Computed properties of RuIr3Si8 (Cmmm)

RuIr3Si8 was derived from RuCo3Si8 (Cmmm; itself made from CoSi2 by substitution) by replacing Co by Ir.

The geometry is from PBEsol (VASP, 450 eV cutoff) under symmetry constraints. Single-point runs followed with LAK (VASP). Values from the machine-learned potential MACE-MPA-0 follow a separate relaxation.

Computing times, on virtual CPUs of a shared server
Method | k-points | One run
PBEsol (VASP) | 5×5×8 | 3.3 min on 1 CPU
LAK (VASP) | 5×5×8 | 4.8 min on 4 CPUs
MACE-MPA-0 | n/a | under 1 s on 1 CPU
One run is the wall time to compute the 12-atom cell from scratch, at fixed geometry with those k-points, plus any analysis of its bands, orbitals and charges, which differs between methods.

The density of states is a broadened average over interpolated bands, and can be 20% or more from the value at the Fermi level itself.

data_RuIr3Si8
_symmetry_space_group_name_H-M 'Cmmm'
_symmetry_Int_Tables_number 65
_cell_length_a 8.008
_cell_length_b 11.436
_cell_length_c 3.971
_cell_angle_alpha 90
_cell_angle_beta 90
_cell_angle_gamma 90
loop_
_atom_site_label
_atom_site_fract_x
_atom_site_fract_y
_atom_site_fract_z
Si1 0 0.376 0.5
Si2 0 0.1261 0.5
Si3 0.2524 0.123 0
Ir1 0 0 0
Ir2 0.25 0.25 0.5
Ru1 0 0.5 0

Property | Method and value
Formation energy (eV/atom) | PBEsol gives −0.497, MACE-MPA-0 gives −0.454
Volume per atom (Å³) | PBEsol gives 15.15, MACE-MPA-0 gives 15.62
Bulk modulus (GPa) | MACE-MPA-0 gives 183
Density of states within 0.4 eV of E_F (states/eV per atom) | PBEsol gives 0.44, LAK gives 0.39

It has no band gap in PBEsol.

At 0 K, MACE-MPA-0 finds no imaginary vibration in a supercell of 24 atoms.